BePb3S4 (I-42m)

BePb3S4 was modelled from BeCd3S4 (I-42m) by replacing Cd by Pb.

r2SCAN: meta-GGA DFT (VASP), gave the structure
HSE06: hybrid DFT (VASP), relaxed for itself
PBEsol: plane-wave DFT (GPAW), relaxed for itself

Computing times, on virtual CPUs of a shared AMD EPYC server
Method | k-points | One run
r2SCAN (VASP) | 6×6×6 | not given
PBEsol (GPAW) | 6×6×6 | 3.7 min on 2 CPUs
GLLB-SC (GPAW) | 6×6×6 | 3.8 min on 2 CPUs
mTASK (VASP) | 6×6×6 | not given
HSE03 (VASP) | 3×3×3 | not given
HSE06 (VASP) | 3×3×3 | not given
One run is the wall time to compute the 8-atom cell from scratch, at fixed geometry with those k-points, plus any analysis of its bands, orbitals and charges, which differs between methods. Semilocal runs correct the energies, forces and stresses of HSE03 (VASP) and HSE06 (VASP) for a coarse k-mesh, and a single run's time leaves them out.

A machine-learned potential finds that this structure, once disturbed, distorts and gains at least 73 meV per atom. Spin-orbit coupling is left out of the properties listed below, though the crystal holds Pb. The formation energy's elemental references include the S8 molecule. The HSE06 k-mesh is coarse, which can put its gap about 0.05 eV off.

The crystal is tetragonal (I-42m). Its primitive cell in POSCAR format:
BePb3S4
1.0
-3.1021 3.1021 5.9831
3.1021 -3.1021 5.9831
3.1021 3.1021 -5.9831
Be S Pb
1 4 3
Direct
0.5 0.5 0
0.1961 0.5984 0
0.4016 0.4016 0.5977
0.5984 0.1961 0
0.8039 0.8039 0.4023
0 0 0
0.25 0.75 0.5
0.75 0.25 0.5

Band gap (eV): r2SCAN gives 0.48, HSE06 gives 0.87, PBEsol gives 0.18
Formation energy (eV/atom): r2SCAN gives −0.534, HSE06 gives −0.439, PBEsol gives −0.409
Volume per atom (Å³): r2SCAN gives 28.79, HSE06 gives 28.79, PBEsol gives 28.02
Harmonic-mean electron mass (m_e): r2SCAN gives 0.877, HSE06 gives 0.795
Harmonic-mean hole mass (m_e): r2SCAN gives 0.48, HSE06 gives 0.46

In r2SCAN the gap is direct; the valence edge is mainly S p and Pb s. mTASK in the program VASP disagrees on the band gap, giving 1.64 eV. GLLB-SC in the program GPAW disagrees on the band gap, giving 1.27 eV.

At 0 K, r2SCAN finds a vibration that is very soft or unstable.